Relaxed structures: SrTiO3

Superlattices of SrTiO3 and SrZrO3 were built with (001) interfaces. Each has n planes of Ti and then n of Zr, and n was varied. Each stands free: its atoms and lattice relaxed, so the two kinds of layer share one in-plane lattice. The two pure crystals are given unstrained, in the same structure.

Sr2ZrTiO6 (P4/mmm), 1 + 1 superlattice, unstable to distortion according to a learned potential, relaxed in PBEsol (Quantum ESPRESSO):
{"group": "P4/mmm", "cell": {"a": 4.032, "c": 7.997}, "sites": [["O", "2e", 0, 0.5, 0.5], ["O", "2f", 0, 0.5, 0], ["O", "2h", 0.5, 0.5, 0.2617], ["Sr", "2g", 0, 0, 0.2641], ["Ti", "1d", 0.5, 0.5, 0.5], ["Zr", "1c", 0.5, 0.5, 0]]}

Sr2ZrTiO6 (P4/mmm), 2 + 2 superlattice, unstable to distortion according to a learned potential, relaxed in PBEsol (Quantum ESPRESSO):
{"group": "P4/mmm", "cell": {"a": 4.032, "c": 16.0}, "sites": [["O", "1c", 0.5, 0.5, 0], ["O", "1d", 0.5, 0.5, 0.5], ["O", "2h", 0.5, 0.5, 0.2614], ["O", "4i", 0, 0.5, 0.1301], ["O", "4i", 0, 0.5, 0.3802], ["Sr", "1a", 0, 0, 0], ["Sr", "1b", 0, 0, 0.5], ["Sr", "2g", 0, 0, 0.2636], ["Ti", "2h", 0.5, 0.5, 0.38], ["Zr", "2h", 0.5, 0.5, 0.13]]}
